Relaxed structures: Cd8Se7Te

One point defect at a time was put into Cd8Se7Te: Cd vacancy (site 3 of 8); Cd vacancy (site 7 of 8). The perfect cell has 32 atoms. Its lattice was held, and the atoms relaxed.

Cd8Se7Te (P1), relaxed in PBE (VASP):
32
Lattice="-1.9644 -4.4293 7.3993 -1.9644 4.4293 7.3993 -12.9756 2.2146 -7.404" pbc="T T T"
Cd -10.296 2.216 -4.052
Se -11.701 2.215 -1.754
Cd -7.262 2.214 -0.517
Cd -11.125 0 -0.311
Cd -11.125 4.429 -0.311
Se -8.499 -0.001 0.368
Cd -4.085 0.001 1.552
Se -12.704 0.001 1.883
Se -12.704 4.431 1.883
Se -1.493 0.001 2.25
Cd -8.162 -0.001 3.012
Cd -8.162 4.428 3.012
Cd -12.26 2.216 3.347
Se -5.594 0 3.782
Te -9.513 -2.216 4.078
Te -9.513 2.214 4.078
Cd -1.332 -0.001 4.951
Cd -5.135 -2.215 5.248
Cd -5.135 2.214 5.248
Se -13.665 2.215 5.646
Se -2.522 -2.216 5.924
Se -2.522 2.214 5.924
Cd -9.227 2.214 6.882
Se -6.606 -2.214 7.512
Se -6.606 2.216 7.512
Se -10.464 -0.001 7.767
Cd -2.326 -2.213 8.604
Cd -2.326 2.216 8.604
Cd -6.049 0.001 8.951
Se -3.457 0.001 9.65
Se -7.559 0 11.181
Cd -3.296 -0.001 12.35

A neutral Cd vacancy (site 3 of 8) in Cd8Se7Te (P1), 32-atom cell, relaxed in PBE (VASP):
31
Lattice="-1.9644 -4.4293 7.3993 -1.9644 4.4293 7.3993 -12.9756 2.2146 -7.404" pbc="T T T"
Cd -14.197 2.22 -2.435
Se -11.612 2.216 -1.8
Cd -7.276 2.217 -0.657
Cd -11.202 0.053 -0.293
Cd -11.203 4.377 -0.291
Se -8.516 0.013 0.37
Cd -15.195 4.439 1.243
Cd -15.179 -0.014 1.256
Cd -4.087 0.003 1.547
Se -12.619 -0.095 1.97
Se -12.634 4.518 1.961
Se -1.498 0.001 2.255
Cd -8.198 -0.133 3.049
Cd -8.191 4.561 3.045
Cd -12.311 2.215 3.246
Se -5.618 -0.013 3.784
Te -9.908 -2.219 3.959
Te -9.522 2.217 4.047
Cd -16.227 2.208 4.952
Cd -5.07 -2.212 5.274
Cd -5.116 2.216 5.256
Se -13.621 2.214 5.644
Se -2.501 2.208 5.941
Se -2.468 -2.209 5.954
Cd -9.268 2.216 6.876
Se -6.632 -2.212 7.487
Se -6.628 2.214 7.503
Se -10.481 -0.011 7.768
Cd -6.04 -0.001 8.947
Se -3.438 -0.005 9.644
Se -7.578 0.017 11.183

A neutral Cd vacancy (site 7 of 8) in Cd8Se7Te (P1), 32-atom cell, spin-polarized, relaxed in PBE (VASP):
31
Lattice="-1.9644 -4.4293 7.3993 -1.9644 4.4293 7.3993 -12.9756 2.2146 -7.404" pbc="T T T"
Cd -10.301 2.215 -4.045
Se -11.71 2.213 -1.755
Cd -7.146 2.224 -0.48
Cd -11.139 -0.005 -0.312
Cd -11.148 4.433 -0.312
Se -8.49 -0.001 0.356
Se -12.721 -0.006 1.887
Se -12.724 4.436 1.889
Se -1.706 0.002 2.212
Cd -8.008 0.003 3.005
Cd -8.083 4.423 3.009
Cd -12.293 2.216 3.347
Se -5.486 0.002 3.696
Te -9.488 -2.2 4.079
Te -9.507 2.198 4.074
Cd -1.353 0.001 4.845
Cd -5.173 -2.143 5.279
Cd -5.17 2.148 5.278
Se -13.698 2.215 5.642
Se -2.531 -2.197 5.943
Se -2.53 2.2 5.944
Cd -9.116 2.202 6.914
Se -6.561 -2.287 7.566
Se -6.566 2.282 7.56
Se -10.46 -0.002 7.763
Cd -2.4 -2.306 8.651
Cd -2.402 2.307 8.652
Cd -6.073 0 8.86
Se -3.468 0.001 9.633
Se -7.515 0.001 11.192
Cd -3.377 0.002 12.329
